Relaxed structures: BaTiO3

A uniaxial stress strained BaTiO3 along [1-100]. Positive strain is tensile. The atoms and the rest of the lattice relaxed, so that the only stress is the imposed one.

BaTiO3 (P63/mmc), -2% uniaxial strain along [1-100], relaxed in PBE:
{"group": "Cmcm", "cell": {"a": 5.796, "b": 9.782, "c": 14.104}, "sites": [["Ba", "4c", 0, 0.0007, 0.75], ["Ba", "8f", 0, 0.3327, 0.5968], ["O", "4c", 0, 0.485, 0.25], ["O", "8f", 0, 0.1653, 0.0802], ["O", "8g", 0.2219, 0.2571, 0.25], ["O", "16h", 0.2478, 0.0827, 0.581], ["Ti", "4a", 0, 0, 0], ["Ti", "8f", 0, 0.3338, 0.1542]]}

BaTiO3 (P63/mmc), -1% uniaxial strain along [1-100], relaxed in PBE:
{"group": "Cmcm", "cell": {"a": 5.779, "b": 9.882, "c": 14.076}, "sites": [["Ba", "4c", 0, 0.0003, 0.75], ["Ba", "8f", 0, 0.333, 0.597], ["O", "4c", 0, 0.4837, 0.25], ["O", "8f", 0, 0.1652, 0.0805], ["O", "8g", 0.2228, 0.2579, 0.25], ["O", "16h", 0.2478, 0.0827, 0.5809], ["Ti", "4a", 0, 0, 0], ["Ti", "8f", 0, 0.3336, 0.154]]}

BaTiO3 (P63/mmc), +1% uniaxial strain along [1-100], relaxed in PBE:
{"group": "Cmcm", "cell": {"a": 5.746, "b": 10.081, "c": 14.023}, "sites": [["Ba", "4c", 0, 0.0001, 0.75], ["Ba", "8f", 0, 0.3337, 0.0974], ["O", "4c", 0, 0.4813, 0.75], ["O", "8f", 0, 0.1653, 0.5809], ["O", "8g", 0.2245, 0.2597, 0.75], ["O", "16h", 0.2479, 0.0825, 0.0805], ["Ti", "4a", 0, 0, 0], ["Ti", "8f", 0, 0.3331, 0.6536]]}

BaTiO3 (P63/mmc), +2% uniaxial strain along [1-100], relaxed in PBE:
{"group": "Cmcm", "cell": {"a": 5.73, "b": 10.181, "c": 13.999}, "sites": [["Ba", "4c", 0, 0.0001, 0.75], ["Ba", "8f", 0, 0.3341, 0.0975], ["O", "4c", 0, 0.4802, 0.75], ["O", "8f", 0, 0.1656, 0.5812], ["O", "8g", 0.2253, 0.2608, 0.75], ["O", "16h", 0.2479, 0.0823, 0.0803], ["Ti", "4a", 0, 0, 0], ["Ti", "8f", 0, 0.333, 0.6535]]}

BaTiO3 (P63/mmc), +2% uniaxial strain along [1-100], other dimensions held, relaxed in PBE:
{"group": "Cmcm", "cell": {"a": 5.763, "b": 10.181, "c": 14.049}, "sites": [["Ba", "4c", 0, 0, 0.75], ["Ba", "8f", 0, 0.3339, 0.0974], ["O", "4c", 0, 0.4801, 0.75], ["O", "8f", 0, 0.1655, 0.5811], ["O", "8g", 0.224, 0.2607, 0.75], ["O", "16h", 0.2478, 0.0823, 0.0804], ["Ti", "4a", 0, 0, 0], ["Ti", "8f", 0, 0.3331, 0.6536]]}
